Relaxed structures: Ge

Biaxial strain was applied to pure Ge in the (0001) plane. Positive strain is tensile. The atoms and the rest of the lattice relaxed, so that the only stress is the imposed one.

Ge (P63/mmc), -1.5% biaxial strain in the (0001) plane, relaxed in PBE (GPAW):
{"group": "P6_3/mmc", "cell": {"a": 4.012, "c": 13.417}, "sites": [["Ge", "4e", 0, 0, 0.0926], ["Ge", "4f", "1/3", "2/3", 0.1565]]}

Ge (P63/mmc), -4.5% biaxial strain in the (0001) plane, relaxed in PBE (GPAW):
{"group": "P6_3/mmc", "cell": {"a": 3.89, "c": 13.577}, "sites": [["Ge", "4e", 0, 0, 0.0911], ["Ge", "4f", "1/3", "2/3", 0.1581]]}

Ge (P63/mmc), -4.5% biaxial strain in the (0001) plane, other dimensions held, relaxed in PBE (GPAW):
{"group": "P6_3/mmc", "cell": {"a": 3.89, "c": 13.345}, "sites": [["Ge", "4e", 0, 0, 0.0917], ["Ge", "4f", "1/3", "2/3", 0.1576]]}
